Relaxed structures: Sb4Se3Te3

In a sheet of Sb4Se3Te3, one Se atom in 6 (6-fold site) was replaced by S, Cl or As. All runs used one cell of 20 atoms, in which the atoms and the in-plane lattice relaxed.

A sheet of Sb4Se3Te3, relaxed in r2SCAN (VASP):
20
Lattice="-4.1619 7.1649 0 -4.1619 -7.1649 0 0 0 20.6221" pbc="T T F"
Te -6.243 1.21 6.524
Te -2.081 1.21 6.524
Se -4.162 -2.345 6.947
Se -4.162 4.82 6.947
Sb -4.162 -4.755 8.279
Sb -4.162 2.41 8.279
Sb -6.243 -1.145 8.444
Sb -2.081 -1.145 8.444
Te -2.081 -3.582 10.311
Se -4.162 0 10.311
Se 0 0 10.311
Te -2.081 3.582 10.311
Sb -6.243 1.145 12.178
Sb -2.081 1.145 12.178
Sb -4.162 -2.41 12.343
Sb -4.162 4.755 12.343
Se -4.162 -4.82 13.675
Se -4.162 2.345 13.675
Te -6.243 -1.21 14.098
Te -2.081 -1.21 14.098

A sheet of Sb4Se3Te3, relaxed in PBEsol (VASP):
20
Lattice="-4.1134 7.0834 0 -4.1134 -7.0834 0 0 0 20.6221" pbc="T T F"
Te -6.17 1.186 6.542
Te -2.057 1.186 6.542
Se -4.113 -2.322 6.956
Se -4.113 4.761 6.956
Sb -4.113 -4.721 8.317
Sb -4.113 2.363 8.317
Sb -6.17 -1.13 8.454
Sb -2.057 -1.13 8.454
Te -2.057 -3.542 10.311
Se -4.113 0 10.311
Se 0 0 10.311
Te -2.057 3.542 10.311
Sb -6.17 1.13 12.168
Sb -2.057 1.13 12.168
Sb -4.113 -2.363 12.306
Sb -4.113 4.721 12.306
Se -4.113 -4.761 13.666
Se -4.113 2.322 13.666
Te -6.17 -1.186 14.08
Te -2.057 -1.186 14.08

S substituting for Se (6-fold site) in a sheet of Sb4Se3Te3, 1 in 6, relaxed in r2SCAN (VASP):
20
Lattice="-4.2509 7.1048 0 -4.2509 -7.1048 0 0 0 20.6221" pbc="T T F"
Te -6.37 1.312 6.465
Te -2.121 1.202 6.577
Se -4.36 -2.294 6.915
Se -4.152 4.825 6.919
Sb -4.305 -4.645 8.239
Sb -6.366 -1.157 8.219
Sb -4.206 2.449 8.248
Sb -2.08 -1.036 8.695
Te -6.375 -3.501 10.277
Se -4.083 -0.007 10.314
S -0.312 -0.007 10.314
Te -6.375 3.487 10.351
Sb -2.08 1.022 11.934
Sb -4.206 -2.462 12.381
Sb -6.366 1.144 12.41
Sb -4.305 4.632 12.39
Se -4.152 -4.838 13.71
Se -4.36 2.281 13.714
Te -2.121 -1.216 14.051
Te -6.37 -1.325 14.163

S substituting for Se (6-fold site) in a sheet of Sb4Se3Te3, 1 in 6, relaxed in PBEsol (VASP):
20
Lattice="-4.107 7.05 0 -4.107 -7.05 0 0 0 20.6221" pbc="T T F"
Te -6.171 1.194 6.532
Te -2.05 1.165 6.552
Se -4.129 -2.298 7.023
Se -4.094 4.754 6.967
Sb -4.12 -4.709 8.339
Sb -4.103 2.353 8.305
Sb -6.172 -1.118 8.453
Sb -2.007 -1.084 8.551
Se -4.087 -0.007 10.314
S -0.069 -0.007 10.314
Te -6.166 3.506 10.319
Te -2.059 3.531 10.31
Sb -2.007 1.071 12.078
Sb -6.172 1.105 12.175
Sb -4.103 -2.367 12.323
Sb -4.12 4.696 12.289
Se -4.129 2.285 13.605
Se -4.094 -4.767 13.662
Te -6.171 -1.208 14.096
Te -2.05 -1.178 14.077

Cl substituting for Se (6-fold site) in a sheet of Sb4Se3Te3, 1 in 6, relaxed in r2SCAN (VASP):
20
Lattice="-4.2406 7.1174 0 -4.2406 -7.1174 0 0 0 20.6221" pbc="T T F"
Te -6.349 1.251 6.508
Te -2.133 1.251 6.508
Se -4.241 -2.25 6.95
Se -4.241 4.844 6.996
Sb -4.241 -4.691 8.203
Sb -4.241 2.431 8.313
Sb -6.309 -1.116 8.383
Sb -2.172 -1.116 8.383
Te -2.12 -3.559 10.311
Se -4.241 0 10.311
Cl 0 0 10.311
Te -2.12 3.559 10.311
Sb -6.309 1.116 12.239
Sb -2.172 1.116 12.239
Sb -4.241 -2.431 12.309
Sb -4.241 4.691 12.419
Se -4.241 -4.844 13.627
Se -4.241 2.25 13.672
Te -6.349 -1.251 14.114
Te -2.133 -1.251 14.114

Cl substituting for Se (6-fold site) in a sheet of Sb4Se3Te3, 1 in 6, relaxed in PBEsol (VASP):
20
Lattice="-4.1828 7.0316 0 -4.1828 -7.0316 0 0 0 20.6221" pbc="T T F"
Te -6.255 1.228 6.525
Te -2.111 1.228 6.525
Se -4.183 -2.221 6.966
Se -4.183 4.784 7.002
Sb -4.183 -4.641 8.243
Sb -4.183 2.367 8.344
Sb -6.242 -1.094 8.406
Sb -2.124 -1.094 8.406
Te -2.091 -3.516 10.311
Se -4.183 0 10.311
Cl 0 0 10.311
Te -2.091 3.516 10.311
Sb -6.242 1.094 12.216
Sb -2.124 1.094 12.216
Sb -4.183 -2.367 12.278
Sb -4.183 4.641 12.379
Se -4.183 -4.784 13.62
Se -4.183 2.221 13.656
Te -6.255 -1.228 14.097
Te -2.111 -1.228 14.097

As substituting for Se (6-fold site) in a sheet of Sb4Se3Te3, 1 in 6, spin-polarized, relaxed in r2SCAN (VASP):
20
Lattice="-4.2185 7.1117 0 -4.2185 -7.1117 0 0 0 20.6221" pbc="T T F"
Te -2.088 1.283 6.513
Te -6.321 1.158 6.601
Se -4.084 -2.411 6.866
Se -4.259 4.788 6.962
Sb -2.184 -1.228 8.219
Sb -4.193 -4.766 8.31
Sb -4.246 2.391 8.293
Sb -6.46 -1.062 8.706
Te -2.086 -3.495 10.3
As -8.374 0.001 10.318
Se -4.338 0.001 10.318
Te -2.086 3.497 10.335
Sb -6.46 1.064 11.929
Sb -4.246 -2.389 12.342
Sb -4.193 4.768 12.326
Sb -2.184 1.23 12.416
Se -4.259 -4.786 13.673
Se -4.084 2.413 13.77
Te -6.321 -1.156 14.034
Te -2.088 -1.281 14.123

As substituting for Se (6-fold site) in a sheet of Sb4Se3Te3, 1 in 6, spin-polarized, relaxed in PBEsol (VASP):
20
Lattice="-4.1178 7.0469 0 -4.1178 -7.0469 0 0 0 20.6221" pbc="T T F"
Te -6.171 1.139 6.593
Te -2.037 1.223 6.551
Se -4.066 -2.344 6.953
Se -4.12 4.742 6.976
Sb -4.124 2.347 8.326
Sb -4.098 -4.735 8.366
Sb -2.119 -1.159 8.365
Sb -6.303 -1.073 8.628
Te -2.039 -3.487 10.314
Se -4.139 0.001 10.318
As -0.007 0.001 10.318
Te -2.039 3.489 10.321
Sb -6.303 1.075 12.008
Sb -4.124 -2.345 12.31
Sb -2.119 1.16 12.27
Sb -4.098 4.736 12.27
Se -4.12 -4.74 13.659
Se -4.066 2.346 13.682
Te -6.171 -1.138 14.042
Te -2.037 -1.222 14.085
